Relaxed structures: PtSSe

A second layer was laid on a sheet of PtSSe, in different stackings. The atoms and the in-plane lattice relaxed, and the threefold axis kept the layers from sliding.

A sheet of PtSSe, two layers, parallel, S over Pt, relaxed in PBE+D3(BJ) (GPAW):
6
Lattice="3.6202 0 0 -1.8101 3.1352 0 0 0 21.1595" pbc="T T F"
S 0 0 6.556
Pt 0 2.09 7.78
Se 1.81 1.045 9.131
S 0 2.09 12.027
Pt 1.81 1.045 13.244
Se 0 0 14.604

A sheet of PtSSe, two layers, parallel, S over S, relaxed in PBE+D3(BJ) (GPAW):
6
Lattice="3.6443 0 0 -1.8221 3.156 0 0 0 21.1595" pbc="T T F"
S 0 0 6.876
Pt 0 2.104 8.095
Se 1.822 1.052 9.413
S 0 0 11.739
Pt 0 2.104 12.932
Se 1.822 1.052 14.287

A sheet of PtSSe, two layers, parallel, S over Se, relaxed in PBE+D3(BJ) (GPAW):
6
Lattice="3.6196 0 0 -1.8098 3.1347 0 0 0 21.8595" pbc="T T F"
S 0 0 6.605
Pt 0 2.09 7.827
Se 1.81 1.045 9.183
S 1.81 1.045 12.677
Pt 0 0 13.896
Se 0 2.09 15.254

A sheet of PtSSe, two layers, turned 180°, S over Pt, relaxed in PBE+D3(BJ) (GPAW):
6
Lattice="3.6283 0 0 -1.8141 3.1422 0 0 0 21.1595" pbc="T T F"
S 0 0 6.699
Pt 0 2.095 7.918
Se 1.814 1.047 9.263
S 0 2.095 11.897
Pt 0 0 13.104
Se 1.814 1.047 14.462
